Computed properties of AuSnBi (F-43m)

This crystal was modelled from AgSnBi (I4mm) by replacing Ag by Au, then relaxing it anew from a structure of space group F-43m.

How was it computed?
The geometry is from r2SCAN+rVV10 (our DFT code, 500 eV cutoff) under symmetry constraints. Single-point runs followed with the hybrid HSE06 (our DFT code) and RPA@r2SCAN (VASP). Values from rVV10 (our DFT code) follow a separate relaxation.

Computing times, on virtual CPUs of a shared AMD EPYC server
Method | k-points | One run
r2SCAN+rVV10 (our DFT code) | 9×9×9 | 23 s on 1 CPU
r2SCAN+rVV10 (VASP) | 9×9×9 | not given
rVV10 (our DFT code) | 9×9×9 | 17 s on 1 CPU
r2SCAN (our DFT code) | 9×9×9 | 12 s on 1 CPU
HSE06 (our DFT code) | 7×7×7 | 50 s on 2 CPUs
RPA@r2SCAN (VASP) | n/a | not given
One run is the wall time to compute the 3-atom cell from scratch, at fixed geometry with those k-points, plus any analysis of its bands, orbitals and charges, which differs between methods. The RPA's time for a cell covers about twenty starts of its program, on the primitive cell and several k-meshes, which count as one run.

The RPA's numerical error is about 5 meV per atom in a crystal with a clear gap and 15 in one without, or at times three times that, so it doesn't resolve smaller differences. The Fermi velocity is from interpolated bands, which at times puts it 10 to 20% too low. HSE06 tends to make a metal's bands too wide and its moments too large, so a GGA is often nearer to measurement. The density of states is a broadened average over interpolated bands, and can be 20% or more from the value at the Fermi level itself.

Where are the atoms?
Cubic, F-43m (No. 216), with a = 6.846 Å
Au 4a (0, 0, 0)
Sn 4c (1/4, 1/4, 1/4)
Bi 4d (1/4, 1/4, 3/4)

What does the calculation predict?
Property | Method and value
Formation energy (eV/atom) | r2SCAN+rVV10 gives 0.017, rVV10 gives −0.050, RPA@r2SCAN gives 0.013
Volume per atom (Å³) | r2SCAN+rVV10 gives 26.74, rVV10 gives 28.74
Bulk modulus (GPa) | rVV10 gives 60
Density of states at E_F (states/eV per atom) | r2SCAN+rVV10 gives 0.36, HSE06 gives 0.24, rVV10 gives 0.44
Shear modulus (GPa) | rVV10 gives 10
Debye temperature from elasticity (K) | rVV10 gives 109
Highest phonon at Γ (cm⁻¹) | rVV10 gives 85
Mean Fermi velocity (10⁵ m/s) | r2SCAN+rVV10 gives 7.1, HSE06 gives 7.8, rVV10 gives 7.2

It has no band gap in r2SCAN+rVV10. It has none in HSE06 either.

What is known of its stability?
At 0 K, rVV10 finds no imaginary vibration at the zone centre. In RPA@r2SCAN (VASP), at the r2SCAN+rVV10 geometry, another structure, of space group I4mm, lies 25 meV/atom higher.